Monoclinic ZrWSn2Se8 from first principles

ZrWSn2Se8 was derived from ZrWSn2S8 (C2/m; itself made from SnS2 by substitution) by replacing S by Se.

We optimised the atoms and lattice with plane-wave r2SCAN in VASP, keeping the symmetry. We then ran PBEsol (VASP) on the result. For comparison we relaxed it with LDA (GPAW) and the machine-learned potential PET-OMat-S.

Computing times, on virtual CPUs of a shared server
Method | k-points | One run
r2SCAN (VASP) | 6×6×6 | not given
r2SCAN (GPAW) | 6×6×6 | 12 min on 8 CPUs
LDA (GPAW) | 6×6×6 | 4.2 min on 8 CPUs
PBEsol (VASP) | 6×6×6 | not given
HSE03 (VASP) | 3×3×3 | not given
PET-OMat-S | n/a | under 1 s on 1 CPU
One run is the wall time to compute the 12-atom cell from scratch, at fixed geometry with those k-points, plus any analysis of its bands, orbitals and charges, which differs between methods.

The density of states is a broadened average over interpolated bands, and can be 20% or more from the value at the Fermi level itself.

Property | r2SCAN | LDA | PET-OMat-S | PBEsol
Formation energy (eV/atom) | −0.627 | −0.524 | −0.544 | n/a
Volume per atom (Å³) | 26.69 | 24.32 | 27.47 | n/a
Bulk modulus (GPa) | n/a | n/a | 29 | n/a
Density of states within 0.4 eV of E_F (states/eV per atom) | 0.41 | 0.44 | n/a | 0.48

It has no band gap in r2SCAN, and the states at the Fermi level are mainly W d and Se p.

At 0 K, PET-OMat-S finds it unstable, with imaginary vibration at the zone centre (down to 61i cm⁻¹).

{"space_group": "C2/m (No. 12)", "abc_angstrom": [13.249, 7.782, 7.427], "angles": [90, 123.21, 90], "sites": [["Se", "4i", 0.272, 0, 0.2638], ["Se", "8j", 0.0006, 0.2605, 0.2648], ["Se", "4i", 0.7431, 0, 0.228], ["Zr", "2b", 0, 0.5, 0], ["Sn", "4f", 0.25, 0.25, 0.5], ["W", "2d", 0, 0.5, 0.5]]}